Relaxed structures: CoIr3Sb4Te4

Biaxial strain was applied to CoIr3Sb4Te4 in the (0001) plane. Positive strain is tensile. Indices refer to the conventional cell of the ordered crystal (R3). On the cubic axes of the simpler crystal in which Co and Ir aren't told apart, (0001) is of the type {111}. The atoms and the rest of the lattice relaxed, so that the only stress is the imposed one.

CoIr3Sb4Te4 (R3), relaxed in SCAN+rVV10 (VASP):
{"group": "R3", "cell": {"a": 8.949, "c": 10.967}, "sites": [["Co", "3a", 0, 0, 0.0004], ["Ir", "9b", 0.1664, 0.833, 0.3334], ["Sb", "3a", 0, 0, 0.3719], ["Sb", "9b", 0.0903, 0.6715, 0.5453], ["Te", "3a", 0, 0, 0.6256], ["Te", "9b", 0.0023, 0.2471, 0.1221]]}

CoIr3Sb4Te4 (R3), -2.4% biaxial strain in the (0001) plane, relaxed in HSE06 (our DFT code):
{"group": "R3", "cell": {"a": 8.781, "c": 11.202}, "sites": [["Co", "3a", 0, 0, 0.0004], ["Ir", "9b", 0.1654, 0.8321, 0.3337], ["Sb", "3a", 0, 0, 0.3753], ["Sb", "9b", 0.0919, 0.6715, 0.5436], ["Te", "3a", 0, 0, 0.6219], ["Te", "9b", 0.0027, 0.2457, 0.1235]]}

CoIr3Sb4Te4 (R3), -2.4% biaxial strain in the (0001) plane, relaxed in PBEsol (our DFT code):
{"group": "R3", "cell": {"a": 8.76, "c": 11.198}, "sites": [["Co", "3a", 0, 0, 0.0006], ["Ir", "9b", 0, 0.5013, 0.0004], ["Sb", "3a", 0, 0, 0.3746], ["Sb", "9b", 0.0943, 0.6731, 0.5445], ["Te", "3a", 0, 0, 0.6226], ["Te", "9b", 0.0049, 0.2453, 0.1225]]}

CoIr3Sb4Te4 (R3), -2.4% biaxial strain in the (0001) plane, relaxed in r2SCAN (our DFT code):
{"group": "R3", "cell": {"a": 8.835, "c": 11.271}, "sites": [["Co", "3a", 0, 0, 0.9998], ["Ir", "9b", 0.0004, 0.5021, 0.0007], ["Sb", "3a", 0, 0, 0.3752], ["Sb", "9b", 0.0922, 0.6715, 0.5439], ["Te", "3a", 0, 0, 0.6223], ["Te", "9b", 0.0031, 0.2455, 0.123]]}

CoIr3Sb4Te4 (R3), -2.4% biaxial strain in the (0001) plane, relaxed in SCAN+rVV10 (VASP):
{"group": "R3", "cell": {"a": 8.735, "c": 11.142}, "sites": [["Co", "3a", 0, 0, 0.0012], ["Ir", "9b", 0.1666, 0.8326, 0.3334], ["Sb", "3a", 0, 0, 0.3737], ["Sb", "9b", 0.0933, 0.6733, 0.5444], ["Te", "3a", 0, 0, 0.623], ["Te", "9b", 0.0046, 0.2468, 0.123]]}

CoIr3Sb4Te4 (R3), -1.2% biaxial strain in the (0001) plane, relaxed in HSE06 (our DFT code):
{"group": "R3", "cell": {"a": 8.889, "c": 11.119}, "sites": [["Co", "3a", 0, 0, 0.0001], ["Ir", "9b", 0.0003, 0.5014, 0.0004], ["Sb", "3a", 0, 0, 0.3743], ["Sb", "9b", 0.0905, 0.6705, 0.544], ["Te", "3a", 0, 0, 0.6232], ["Te", "9b", 0.0016, 0.2459, 0.1231]]}

CoIr3Sb4Te4 (R3), -1.2% biaxial strain in the (0001) plane, relaxed in PBEsol (our DFT code):
{"group": "R3", "cell": {"a": 8.868, "c": 11.101}, "sites": [["Co", "3a", 0, 0, 0.0004], ["Ir", "9b", 0.0003, 0.5014, 0.0004], ["Sb", "3a", 0, 0, 0.3736], ["Sb", "9b", 0.0928, 0.6721, 0.545], ["Te", "3a", 0, 0, 0.624], ["Te", "9b", 0.0036, 0.2453, 0.1219]]}

CoIr3Sb4Te4 (R3), -1.2% biaxial strain in the (0001) plane, relaxed in r2SCAN (our DFT code):
{"group": "R3", "cell": {"a": 8.944, "c": 11.184}, "sites": [["Co", "3a", 0, 0, 0.9995], ["Ir", "9b", 0.0007, 0.5023, 0.0007], ["Sb", "3a", 0, 0, 0.3743], ["Sb", "9b", 0.0908, 0.6705, 0.5443], ["Te", "3a", 0, 0, 0.6235], ["Te", "9b", 0.002, 0.2456, 0.1226]]}

CoIr3Sb4Te4 (R3), -1.2% biaxial strain in the (0001) plane, relaxed in SCAN+rVV10 (VASP):
{"group": "R3", "cell": {"a": 8.842, "c": 11.054}, "sites": [["Co", "3a", 0, 0, 0.0007], ["Ir", "9b", 0.1665, 0.8328, 0.3334], ["Sb", "3a", 0, 0, 0.3728], ["Sb", "9b", 0.0918, 0.6724, 0.5448], ["Te", "3a", 0, 0, 0.6244], ["Te", "9b", 0.0035, 0.2469, 0.1225]]}

CoIr3Sb4Te4 (R3), +1.2% biaxial strain in the (0001) plane, relaxed in HSE06 (our DFT code):
{"group": "R3", "cell": {"a": 9.105, "c": 10.959}, "sites": [["Co", "3a", 0, 0, 0.0004], ["Ir", "9b", 0.1658, 0.8315, 0.333], ["Sb", "3a", 0, 0, 0.6274], ["Sb", "9b", 0.002, 0.7542, 0.1219], ["Te", "3a", 0, 0, 0.3745], ["Te", "9b", 0.0007, 0.2468, 0.8778]]}

CoIr3Sb4Te4 (R3), +1.2% biaxial strain in the (0001) plane, relaxed in PBEsol (our DFT code):
{"group": "R3", "cell": {"a": 9.083, "c": 10.907}, "sites": [["Co", "3a", 0, 0, 0.0002], ["Ir", "9b", 0.166, 0.8318, 0.3329], ["Sb", "3a", 0, 0, 0.6284], ["Sb", "9b", 0.0036, 0.7566, 0.1203], ["Te", "3a", 0, 0, 0.3732], ["Te", "9b", 0.0893, 0.4213, 0.5461]]}

CoIr3Sb4Te4 (R3), +1.2% biaxial strain in the (0001) plane, relaxed in r2SCAN (our DFT code):
{"group": "R3", "cell": {"a": 9.161, "c": 11.015}, "sites": [["Co", "3a", 0, 0, 0.0011], ["Ir", "9b", 0.1655, 0.8306, 0.3327], ["Sb", "3a", 0, 0, 0.6273], ["Sb", "9b", 0.0021, 0.7546, 0.1215], ["Te", "3a", 0, 0, 0.3741], ["Te", "9b", 0.0001, 0.2459, 0.8783]]}

CoIr3Sb4Te4 (R3), +1.2% biaxial strain in the (0001) plane, relaxed in SCAN+rVV10 (VASP):
{"group": "R3", "cell": {"a": 9.057, "c": 10.88}, "sites": [["Co", "3a", 0, 0, 0.9999], ["Ir", "9b", 0.1665, 0.833, 0.3333], ["Sb", "3a", 0, 0, 0.629], ["Sb", "9b", 0.004, 0.7555, 0.1209], ["Te", "3a", 0, 0, 0.3732], ["Te", "9b", 0.0874, 0.4194, 0.5451]]}

CoIr3Sb4Te4 (R3), +2.4% biaxial strain in the (0001) plane, relaxed in HSE06 (our DFT code):
{"group": "R3", "cell": {"a": 9.213, "c": 10.879}, "sites": [["Co", "3a", 0, 0, 0.0007], ["Ir", "9b", 0.166, 0.8312, 0.3329], ["Sb", "3a", 0, 0, 0.6281], ["Sb", "9b", 0.0011, 0.7527, 0.1214], ["Te", "3a", 0, 0, 0.3733], ["Te", "9b", 0.0017, 0.2481, 0.8782]]}

CoIr3Sb4Te4 (R3), +2.4% biaxial strain in the (0001) plane, relaxed in PBEsol (our DFT code):
{"group": "R3", "cell": {"a": 9.191, "c": 10.809}, "sites": [["Co", "3a", 0, 0, 0.0005], ["Ir", "9b", 0.1662, 0.8317, 0.3329], ["Sb", "3a", 0, 0, 0.6294], ["Sb", "9b", 0.0028, 0.7551, 0.1196], ["Te", "3a", 0, 0, 0.3718], ["Te", "9b", 0.0881, 0.4212, 0.5468]]}

CoIr3Sb4Te4 (R3), +2.4% biaxial strain in the (0001) plane, relaxed in r2SCAN (our DFT code):
{"group": "R3", "cell": {"a": 9.27, "c": 10.93}, "sites": [["Co", "3a", 0, 0, 0.0015], ["Ir", "9b", 0.1657, 0.8303, 0.3326], ["Sb", "3a", 0, 0, 0.6281], ["Sb", "9b", 0.0014, 0.7532, 0.121], ["Te", "3a", 0, 0, 0.3729], ["Te", "9b", 0.0011, 0.2471, 0.8789]]}

CoIr3Sb4Te4 (R3), +2.4% biaxial strain in the (0001) plane, relaxed in SCAN+rVV10 (VASP):
{"group": "R3", "cell": {"a": 9.164, "c": 10.792}, "sites": [["Co", "3a", 0, 0, 0.0001], ["Ir", "9b", 0.1668, 0.8329, 0.3333], ["Sb", "3a", 0, 0, 0.6299], ["Sb", "9b", 0.0032, 0.754, 0.1204], ["Te", "3a", 0, 0, 0.372], ["Te", "9b", 0.0862, 0.4192, 0.5457]]}

CoIr3Sb4Te4 (R3), +2.4% biaxial strain in the (0001) plane, other dimensions held, relaxed in HSE06 (our DFT code):
{"group": "R3", "cell": {"a": 9.213, "c": 11.038}, "sites": [["Co", "3a", 0, 0, 0.0009], ["Ir", "9b", 0.1657, 0.831, 0.3328], ["Sb", "3a", 0, 0, 0.6273], ["Sb", "9b", 0.0015, 0.7528, 0.1223], ["Te", "3a", 0, 0, 0.3743], ["Te", "9b", 0.0012, 0.2481, 0.8774]]}

CoIr3Sb4Te4 (R3), +2.4% biaxial strain in the (0001) plane, other dimensions held, relaxed in PBEsol (our DFT code):
{"group": "R3", "cell": {"a": 9.191, "c": 11.005}, "sites": [["Co", "3a", 0, 0, 0.0005], ["Ir", "9b", 0.1659, 0.8314, 0.3328], ["Sb", "3a", 0, 0, 0.6284], ["Sb", "9b", 0.0033, 0.7555, 0.1207], ["Te", "3a", 0, 0, 0.3731], ["Te", "9b", 0.0884, 0.4208, 0.5458]]}

CoIr3Sb4Te4 (R3), +2.4% biaxial strain in the (0001) plane, other dimensions held, relaxed in r2SCAN (our DFT code):
{"group": "R3", "cell": {"a": 9.27, "c": 11.1}, "sites": [["Co", "3a", 0, 0, 0.0016], ["Ir", "9b", 0.1653, 0.8299, 0.3325], ["Sb", "3a", 0, 0, 0.6273], ["Sb", "9b", 0.0017, 0.7533, 0.1219], ["Te", "3a", 0, 0, 0.374], ["Te", "9b", 0.0006, 0.247, 0.878]]}

CoIr3Sb4Te4 (R3), +2.4% biaxial strain in the (0001) plane, other dimensions held, relaxed in SCAN+rVV10 (VASP):
{"group": "R3", "cell": {"a": 9.164, "c": 10.967}, "sites": [["Co", "3a", 0, 0, 0.0001], ["Ir", "9b", 0.1664, 0.8326, 0.3332], ["Sb", "3a", 0, 0, 0.6291], ["Sb", "9b", 0.0036, 0.7542, 0.1213], ["Te", "3a", 0, 0, 0.3731], ["Te", "9b", 0.0862, 0.4187, 0.5447]]}
